Computed properties of Ta3Nb3S8 (Pm)

This crystal was modelled from Nb3S4 (P63/m) by replacing 50% of the Nb by Ta in an ordered pattern.

How was it computed?
The geometry is from r2SCAN (VASP, 450 eV cutoff) under symmetry constraints. Single-point runs followed with the hybrid HSE06 (VASP). Values from PBEsol (GPAW) follow a separate relaxation.

Computing times, on virtual CPUs of a shared Intel Xeon server
Method | k-points | One run
r2SCAN (VASP) | 4×4×9 | not given
r2SCAN (GPAW) | 4×4×9 | 6.5 min on 8 CPUs
PBEsol (GPAW) | 4×4×9 | 2.6 min on 8 CPUs
rMS-RPBEl (VASP) | 4×4×9 | not given
LAK (VASP) | 4×4×9 | not given
HSE06 (VASP) | 4×4×10 | not given
One run is the wall time to compute the 14-atom cell from scratch, at fixed geometry with those k-points, plus any analysis of its bands, orbitals and charges, which differs between methods. HSE06 (VASP) takes its exact exchange from every second k-point along each axis.

The formation energy's elemental references include the S8 molecule. HSE06 tends to make a metal's bands too wide and its moments too large, so a GGA is often nearer to measurement. The density of states is a broadened average over interpolated bands, and can be 20% or more from the value at the Fermi level itself.

What does the calculation predict?
Formation energy (eV/atom): r2SCAN gives −1.232, PBEsol gives −1.203
Volume per atom (Å³): r2SCAN gives 19.32, PBEsol gives 18.68
Density of states within 0.4 eV of E_F (states/eV per atom): r2SCAN gives 0.40, HSE06 gives 0.30, PBEsol gives 0.39

It has no band gap in r2SCAN, and the states at the Fermi level are mainly Nb d and Ta d. It has none in HSE06 either.

What is known of its stability?
At 0 K, the machine-learned potential PET-MAD-S 1.6 finds no imaginary vibration in a supercell of 56 atoms. Its r2SCAN energy of mixing from Nb3S4 and Ta3S4 in the P63/m structure is −5 meV/atom.

Where are the atoms?
The crystal is monoclinic (Pm). Its primitive cell in fractional coordinates:
a, b, c = 9.628, 9.629, 3.369 Å; α, β, γ = 90°, 90°, 119.98°
S 0.3345 0.6668 0.25
S 0.6679 0.3334 0.75
S 0.3442 0.2881 0.25
S 0.6517 0.7136 0.75
S 0.0577 0.3445 0.75
S 0.9396 0.652 0.25
S 0.7138 0.0581 0.25
S 0.2882 0.9398 0.75
Nb 0.4859 0.1122 0.25
Nb 0.6268 0.5154 0.25
Nb 0.1119 0.6269 0.75
Ta 0.5153 0.889 0.75
Ta 0.3741 0.4862 0.75
Ta 0.8885 0.3742 0.25